Relaxed structures: BaGeP2O8

A uniaxial stress strained BaGeP2O8 along [100]. Positive strain is tensile. The atoms and the rest of the lattice relaxed, so that the only stress is the imposed one.

BaGeP2O8 (C2/m), relaxed in PBEsol (VASP):
{"group": "C2/m", "cell": {"a": 7.991, "b": 5.1, "c": 7.724, "beta": 94.97}, "sites": [["Ba", "2c", 0, 0, 0.5], ["Ge", "2a", 0, 0, 0], ["O", "4i", 0.1828, 0.5, 0.6177], ["O", "4i", 0.2298, 0, 0.0487], ["O", "8j", 0.0184, 0.2522, 0.8224], ["P", "4i", 0.1309, 0.5, 0.8026]]}

BaGeP2O8 (C2/m), -1% uniaxial strain along [100], relaxed in PBEsol (VASP):
{"group": "C2/m", "cell": {"a": 7.911, "b": 5.111, "c": 7.73, "beta": 95.17}, "sites": [["Ba", "2c", 0, 0, 0.5], ["Ge", "2a", 0, 0, 0], ["O", "4i", 0.1823, 0.5, 0.6188], ["O", "4i", 0.2318, 0, 0.0464], ["O", "8j", 0.0157, 0.2521, 0.822], ["P", "4i", 0.1288, 0.5, 0.803]]}

BaGeP2O8 (C2/m), -2% uniaxial strain along [100], relaxed in PBEsol (VASP):
{"group": "C2/m", "cell": {"a": 7.832, "b": 5.123, "c": 7.737, "beta": 95.38}, "sites": [["Ba", "2c", 0, 0, 0.5], ["Ge", "2a", 0, 0, 0], ["O", "4i", 0.1815, 0.5, 0.6198], ["O", "4i", 0.2339, 0, 0.0442], ["O", "8j", 0.013, 0.2521, 0.8215], ["P", "4i", 0.1266, 0.5, 0.8033]]}

BaGeP2O8 (C2/m), -3% uniaxial strain along [100], relaxed in PBEsol (VASP):
{"group": "C2/m", "cell": {"a": 7.752, "b": 5.134, "c": 7.744, "beta": 95.59}, "sites": [["Ba", "2c", 0, 0, 0.5], ["Ge", "2a", 0, 0, 0], ["O", "4i", 0.1807, 0.5, 0.6207], ["O", "4i", 0.236, 0, 0.0421], ["O", "8j", 0.0103, 0.252, 0.821], ["P", "4i", 0.1244, 0.5, 0.8035]]}

BaGeP2O8 (C2/m), -3% uniaxial strain along [100], other dimensions held, relaxed in PBEsol (VASP):
{"group": "C2/m", "cell": {"a": 7.752, "b": 5.1, "c": 7.722, "beta": 94.82}, "sites": [["Ba", "2c", 0, 0, 0.5], ["Ge", "2a", 0, 0, 0], ["O", "4i", 0.1826, 0.5, 0.6193], ["O", "4i", 0.236, 0, 0.0429], ["O", "8j", 0.0115, 0.2514, 0.821], ["P", "4i", 0.1262, 0.5, 0.8032]]}
